Relaxed structures: Nb3WV2C6

One point defect at a time was put into Nb3WV2C6: C vacancy (site 5 of 6); C vacancy (site 6 of 6); Nb vacancy (site 2 of 3). The perfect cell has 24 atoms. Its lattice was held, and the atoms relaxed.

Nb3WV2C6 (Pm), relaxed in r2SCAN+D3(BJ)+SOC:
{"group": "Pm", "cell": {"a": 5.342, "b": 3.075, "c": 7.484, "beta": 90.15}, "sites": [["C", "1a", 0.1659, 0, 0.1682], ["C", "1a", 0.5068, 0, 0.5122], ["C", "1a", 0.8321, 0, 0.8208], ["C", "1b", 0.3316, 0.5, 0.818], ["C", "1b", 0.6685, 0.5, 0.1721], ["C", "1b", 0.9964, 0.5, 0.5096], ["Nb", "1a", 0.4993, 0, 0.99], ["Nb", "1b", 0.3321, 0.5, 0.3438], ["Nb", "1b", 0.9975, 0.5, 0.9951], ["V", "1a", 0.1528, 0, 0.6699], ["V", "1b", 0.6788, 0.5, 0.6606], ["W", "1a", 0.8383, 0, 0.3397]]}

A neutral C vacancy (site 5 of 6) in Nb3WV2C6 (Pm), 24-atom cell, relaxed in r2SCAN:
23
Lattice="0 -6.1724 0 -5.3616 -3.0862 0.0076 0.0107 -3.0862 -7.5103" pbc="T T T"
Nb -5.346 -9.274 -7.459
Nb -2.679 -7.715 -7.451
Nb -5.346 -6.157 -7.459
Nb -2.651 -4.629 -7.399
C -4.433 -10.802 -6.126
C -1.784 -9.276 -6.128
C -4.449 -7.715 -6.137
C -1.784 -6.155 -6.128
V -3.598 -9.143 -5.042
V -3.598 -6.288 -5.042
V -0.73 -4.629 -5.032
V -1.033 -7.715 -4.938
C -5.32 -9.266 -3.824
C -2.689 -7.715 -3.83
C -5.32 -6.165 -3.824
W -4.366 -7.715 -2.625
Nb -1.785 -6.185 -2.531
W -4.556 -4.629 -2.539
Nb -1.785 -3.074 -2.531
C -3.596 -6.175 -1.284
C -0.871 -4.629 -1.272
C -3.596 -3.083 -1.284
C -0.895 -1.543 -1.303

A neutral C vacancy (site 5 of 6) in Nb3WV2C6 (Pm), 24-atom cell, relaxed in PBEsol:
23
Lattice="0 -6.1378 0 -5.3198 -3.0689 0.0038 0.0053 -3.0689 -7.4566" pbc="T T T"
Nb -5.313 -9.219 -7.403
Nb -2.656 -7.672 -7.401
Nb -5.313 -6.125 -7.403
Nb -2.642 -4.603 -7.359
C -4.409 -10.741 -6.074
C -1.774 -9.225 -6.082
C -4.417 -7.672 -6.098
C -1.774 -6.12 -6.082
V -3.568 -9.093 -5.004
V -3.568 -6.251 -5.004
V -0.74 -4.603 -5.003
V -1 -7.672 -4.909
C -5.284 -9.216 -3.808
C -2.67 -7.672 -3.808
C -5.284 -6.129 -3.808
W -4.363 -7.672 -2.606
Nb -1.772 -6.155 -2.519
W -4.511 -4.603 -2.514
Nb -1.772 -3.052 -2.519
C -3.567 -6.139 -1.276
C -0.862 -4.603 -1.266
C -3.567 -3.067 -1.276
C -0.892 -1.534 -1.291

A neutral C vacancy (site 6 of 6) in Nb3WV2C6 (Pm), 24-atom cell, relaxed in r2SCAN:
23
Lattice="0 -6.1724 0 -5.3616 -3.0862 0.0076 0.0107 -3.0862 -7.5103" pbc="T T T"
Nb -5.348 -9.24 -7.45
Nb -2.7 -7.715 -7.372
Nb -5.348 -6.191 -7.45
C -4.459 -10.802 -6.156
C -1.782 -9.268 -6.159
C -4.487 -7.715 -6.206
C -1.782 -6.163 -6.159
V -1.003 -4.629 -5.07
V -3.581 -9.348 -4.984
V -3.581 -6.083 -4.984
V -0.761 -7.715 -4.934
C -5.326 -9.256 -3.806
C -2.672 -7.715 -3.786
C -5.326 -6.175 -3.806
C -2.698 -4.629 -3.838
W -4.427 -7.715 -2.652
Nb -1.791 -6.188 -2.569
Nb -1.791 -3.07 -2.569
W -4.387 -4.629 -2.469
C -3.597 -6.178 -1.275
C -3.597 -3.081 -1.275
C -0.87 -1.543 -1.275
Nb -2.722 -7.715 -0.021

A neutral C vacancy (site 6 of 6) in Nb3WV2C6 (Pm), 24-atom cell, relaxed in PBEsol:
23
Lattice="0 -6.1378 0 -5.3198 -3.0689 0.0038 0.0053 -3.0689 -7.4566" pbc="T T T"
Nb -5.311 -9.19 -7.396
Nb -5.311 -6.155 -7.396
Nb -2.691 -7.672 -7.339
C -4.454 -7.672 -6.152
C -4.429 -10.741 -6.114
C -1.772 -9.21 -6.112
C -1.772 -6.134 -6.112
V -3.555 -9.289 -4.955
V -3.555 -6.056 -4.955
V -0.975 -4.603 -5.009
V -0.784 -7.672 -4.925
C -5.291 -9.202 -3.789
C -2.654 -7.672 -3.774
C -5.291 -6.143 -3.789
C -2.676 -4.603 -3.814
W -4.385 -7.672 -2.613
Nb -1.777 -6.153 -2.554
Nb -1.777 -3.053 -2.554
W -4.376 -4.603 -2.475
C -3.568 -6.143 -1.268
C -3.568 -3.064 -1.268
C -0.866 -1.534 -1.264
Nb -2.689 -7.672 -0.005

A neutral Nb vacancy (site 2 of 3) in Nb3WV2C6 (Pm), 24-atom cell, relaxed in r2SCAN:
23
Lattice="0 -6.1724 0 -5.3616 -3.0862 0.0076 0.0107 -3.0862 -7.5103" pbc="T T T"
Nb 0.004 -6.172 -7.404
Nb -0.021 -3.086 -7.419
C -1.799 -9.259 -6.166
C -1.792 -6.172 -6.166
C -4.446 -10.792 -6.145
C -4.446 -7.725 -6.145
V -3.549 -9.259 -5.1
V -3.497 -6.172 -4.96
V -0.95 -7.606 -4.912
V -0.95 -4.739 -4.912
C -5.355 -9.259 -3.781
C -2.703 -7.703 -3.814
C -5.331 -6.172 -3.816
C -2.703 -4.642 -3.814
W -4.443 -7.746 -2.583
W -4.443 -4.599 -2.583
Nb -1.774 -3.086 -2.583
C -3.622 -6.172 -1.292
C -0.847 -4.611 -1.258
C -3.594 -3.086 -1.293
C -0.847 -1.561 -1.258
Nb -2.664 -7.705 -0.026
Nb -2.664 -4.64 -0.026

A neutral Nb vacancy (site 2 of 3) in Nb3WV2C6 (Pm), 24-atom cell, relaxed in PBEsol:
23
Lattice="0 -6.1378 0 -5.3198 -3.0689 0.0038 0.0053 -3.0689 -7.4566" pbc="T T T"
Nb 0.001 -6.138 -7.358
Nb -0.018 -3.069 -7.371
C -4.42 -10.733 -6.096
C -1.784 -9.207 -6.111
C -4.42 -7.681 -6.096
C -1.779 -6.138 -6.121
V -3.532 -9.207 -5.048
V -0.933 -7.575 -4.894
V -3.478 -6.138 -4.937
V -0.933 -4.701 -4.894
C -2.678 -7.652 -3.789
C -5.295 -6.138 -3.807
C -0.004 -6.138 -3.763
C -2.678 -4.624 -3.789
W -4.42 -7.695 -2.559
W -4.42 -4.58 -2.559
Nb -1.769 -3.069 -2.567
C -3.582 -6.138 -1.292
C -0.847 -4.594 -1.26
C -3.567 -3.069 -1.283
C -0.847 -1.543 -1.26
Nb -2.644 -7.663 -0.014
Nb -2.644 -4.613 -0.014

A neutral Nb vacancy (site 2 of 3) in Nb3WV2C6 (Pm), 24-atom cell, relaxed in r2SCAN+D3(BJ)+SOC:
23
Lattice="0 -6.1502 0 -5.3419 -3.0751 0.007 0.0098 -3.0751 -7.4843" pbc="T T T"
Nb 0.003 -6.15 -7.379
Nb -0.02 -3.075 -7.395
C -4.431 -10.754 -6.122
C -1.792 -9.225 -6.141
C -4.431 -7.696 -6.122
C -1.786 -6.15 -6.143
V -3.538 -9.225 -5.077
V -0.944 -7.582 -4.898
V -3.487 -6.15 -4.945
V -0.944 -4.718 -4.898
C -2.692 -7.672 -3.8
C -5.312 -6.15 -3.807
C 0.004 -6.15 -3.776
C -2.692 -4.628 -3.8
W -4.428 -7.717 -2.574
W -4.428 -4.584 -2.574
Nb -1.767 -3.075 -2.574
C -3.605 -6.15 -1.291
C -0.846 -4.598 -1.257
C -3.581 -3.075 -1.288
C -0.846 -1.553 -1.257
Nb -2.654 -7.677 -0.025
Nb -2.654 -4.624 -0.025
